Relaxed structures: NbMoSe3Te

One point defect at a time was put into NbMoSe3Te: Se vacancy (site 2 of 3); Mo vacancy. The perfect cell has 24 atoms. Its lattice was held, and the atoms relaxed.

NbMoSe3Te (P3m1), relaxed in r2SCAN+D3(BJ) (VASP):
{"group": "P3m1", "cell": {"a": 3.43, "c": 13.224}, "sites": [["Mo", "1a", 0, 0, 0.7439], ["Nb", "1c", "2/3", "1/3", 0.2639], ["Se", "1a", 0, 0, 0.3875], ["Se", "1c", "2/3", "1/3", 0.6218], ["Se", "1c", "2/3", "1/3", 0.8662], ["Te", "1a", 0, 0, 0.1167]]}

NbMoSe3Te (P3m1), relaxed in rev-vdW-DF2 (Quantum ESPRESSO):
{"group": "P3m1", "cell": {"a": 3.428, "c": 13.278}, "sites": [["Mo", "1c", "2/3", "1/3", 0.2562], ["Nb", "1b", "1/3", "2/3", 0.7359], ["Se", "1b", "1/3", "2/3", 0.1331], ["Se", "1b", "1/3", "2/3", 0.379], ["Se", "1c", "2/3", "1/3", 0.6112], ["Te", "1c", "2/3", "1/3", 0.8846]]}

A neutral Se vacancy (site 2 of 3) in NbMoSe3Te (P3m1), 24-atom cell, relaxed in r2SCAN+D3(BJ) (VASP) (doubtful: a reported test of magnetic order or of stability may not show what is said of it):
{"group": "P3m1", "cell": {"a": 6.86, "c": 13.224}, "sites": [["Mo", "1a", 0, 0, 0.7446], ["Mo", "3d", 0.5001, 0.0002, 0.7446], ["Nb", "1b", "1/3", "2/3", 0.2597], ["Nb", "3d", 0.3746, 0.1873, 0.2605], ["Se", "1b", "1/3", "2/3", 0.6224], ["Se", "1b", "1/3", "2/3", 0.8663], ["Se", "3d", 0.0058, 0.5029, 0.3899], ["Se", "3d", 0.3326, 0.1663, 0.8669], ["Se", "3d", 0.333, 0.1665, 0.6224], ["Te", "1a", 0, 0, 0.1389], ["Te", "3d", 0.5, 0.0001, 0.1087]]}

A neutral Se vacancy (site 2 of 3) in NbMoSe3Te (P3m1), 24-atom cell, relaxed in rev-vdW-DF2 (Quantum ESPRESSO) (doubtful: a reported test of magnetic order or of stability may not show what is said of it):
{"group": "P3m1", "cell": {"a": 6.857, "c": 13.278}, "sites": [["Mo", "1a", 0, 0, 0.7448], ["Mo", "3d", 0.5001, 0.0002, 0.7448], ["Nb", "1b", "1/3", "2/3", 0.2598], ["Nb", "3d", 0.3729, 0.1864, 0.2609], ["Se", "1b", "1/3", "2/3", 0.622], ["Se", "1b", "1/3", "2/3", 0.8672], ["Se", "3d", 0.0058, 0.5029, 0.3906], ["Se", "3d", 0.3326, 0.1663, 0.8678], ["Se", "3d", 0.3331, 0.1666, 0.622], ["Te", "1a", 0, 0, 0.1363], ["Te", "3d", 0.5002, 0.0004, 0.1075]]}

A neutral Mo vacancy in NbMoSe3Te (P3m1), 24-atom cell, relaxed in r2SCAN+D3(BJ) (VASP):
{"group": "P3m1", "cell": {"a": 6.86, "c": 13.224}, "sites": [["Mo", "3d", 0.5055, 0.0109, 0.7438], ["Nb", "1b", "1/3", "2/3", 0.2633], ["Nb", "3d", 0.3488, 0.1744, 0.2654], ["Se", "1a", 0, 0, 0.3829], ["Se", "1b", "1/3", "2/3", 0.6242], ["Se", "1b", "1/3", "2/3", 0.8633], ["Se", "3d", 0.0047, 0.5024, 0.3896], ["Se", "3d", 0.3405, 0.1702, 0.8649], ["Se", "3d", 0.345, 0.1725, 0.6212], ["Te", "1a", 0, 0, 0.1235], ["Te", "3d", 0.5004, 0.0008, 0.1148]]}

A neutral Mo vacancy in NbMoSe3Te (P3m1), 24-atom cell, relaxed in rev-vdW-DF2 (Quantum ESPRESSO):
{"group": "P3m1", "cell": {"a": 6.857, "c": 13.278}, "sites": [["Mo", "3d", 0.3263, 0.1632, 0.7441], ["Nb", "1c", "2/3", "1/3", 0.2633], ["Nb", "3d", 0.1599, 0.3199, 0.2652], ["Se", "1b", "1/3", "2/3", 0.3844], ["Se", "1c", "2/3", "1/3", 0.623], ["Se", "1c", "2/3", "1/3", 0.8651], ["Se", "3d", 0.1623, 0.3245, 0.6216], ["Se", "3d", 0.1648, 0.3297, 0.8649], ["Se", "3d", 0.3372, 0.1686, 0.3907], ["Te", "1b", "1/3", "2/3", 0.1216], ["Te", "3d", 0.3327, 0.1663, 0.1132]]}
